Relaxed structures: SnGeSe2

In SnGeSe2, every Se atom was replaced by O, S or Te. Each began in the structure of SnGeSe2, and the atoms and the lattice relaxed within its symmetry.

SnGeO2 (Pmc21), unstable to distortion according to a learned potential, relaxed in rev-vdW-DF2 (VASP):
{"group": "Pmc2_1", "cell": {"a": 3.235, "b": 4.647, "c": 9.281}, "sites": [["Ge", "2a", 0, 0.0182, 0.6381], ["O", "2a", 0, 0.3767, 0.7365], ["O", "2b", 0.5, 0.1019, 0.2505], ["Sn", "2b", 0.5, 0.4945, 0.3749]]}

SnGeTe2 (Pmc21), relaxed in rev-vdW-DF2 (VASP):
{"group": "Pmc2_1", "cell": {"a": 4.319, "b": 4.645, "c": 11.962}, "sites": [["Ge", "2a", 0, 0.1471, 0.6235], ["Sn", "2b", 0.5, 0.3331, 0.3885], ["Te", "2a", 0, 0.2278, 0.8516], ["Te", "2b", 0.5, 0.2502, 0.1364]]}

SnGeS2 (Pmc21), held on the lattice of SnGeSe2, relaxed in rev-vdW-DF2 (VASP):
{"group": "Pmc2_1", "cell": {"a": 4.025, "b": 4.466, "c": 11.319}, "sites": [["Ge", "2a", 0, 0.1137, 0.6326], ["S", "2a", 0, 0.2292, 0.8414], ["S", "2b", 0.5, 0.235, 0.1482], ["Sn", "2b", 0.5, 0.3756, 0.3779]]}
